Relaxed structures: RuAl2

In RuAl2, one Ru atom in 9 was replaced by Mn, Cu or Au. All runs used one cell of 27 atoms, in which the atoms and the lattice relaxed.

RuAl2 (I4/mmm), relaxed in PBE (Quantum ESPRESSO):
{"group": "I4/mmm", "cell": {"a": 3.154, "c": 8.455}, "sites": [["Al", "4e", 0, 0, 0.3406], ["Ru", "2a", 0, 0, 0]]}

Mn substituting for Ru in RuAl2 (I4/mmm), 1 in 9, relaxed in PBE (Quantum ESPRESSO):
{"group": "I4/mmm", "cell": {"a": 9.429, "c": 8.461}, "sites": [["Al", "4e", 0, 0, 0.3405], ["Al", "16m", 0.1634, 0.1634, 0.157], ["Al", "16n", 0, 0.3336, 0.3409], ["Mn", "2a", 0, 0, 0], ["Ru", "8h", 0.1669, 0.1669, 0.5], ["Ru", "8i", 0, 0.3344, 0]]}

Cu substituting for Ru in RuAl2 (I4/mmm), 1 in 9, relaxed in PBE (Quantum ESPRESSO):
{"group": "I4/mmm", "cell": {"a": 9.496, "c": 8.42}, "sites": [["Al", "4e", 0, 0, 0.3443], ["Al", "16m", 0.1666, 0.1666, 0.1583], ["Al", "16n", 0, 0.3332, 0.3392], ["Cu", "2a", 0, 0, 0], ["Ru", "8h", 0.166, 0.166, 0.5], ["Ru", "8i", 0, 0.3348, 0]]}

Au substituting for Ru in RuAl2 (I4/mmm), 1 in 9, spin-polarized, relaxed in PBE (Quantum ESPRESSO):
{"group": "I4/mmm", "cell": {"a": 9.588, "c": 8.39}, "sites": [["Al", "4e", 0, 0, 0.3436], ["Al", "16m", 0.1702, 0.1702, 0.1598], ["Al", "16n", 0, 0.3336, 0.3385], ["Au", "2a", 0, 0, 0], ["Ru", "8h", 0.1648, 0.1648, 0.5], ["Ru", "8i", 0, 0.3371, 0]]}
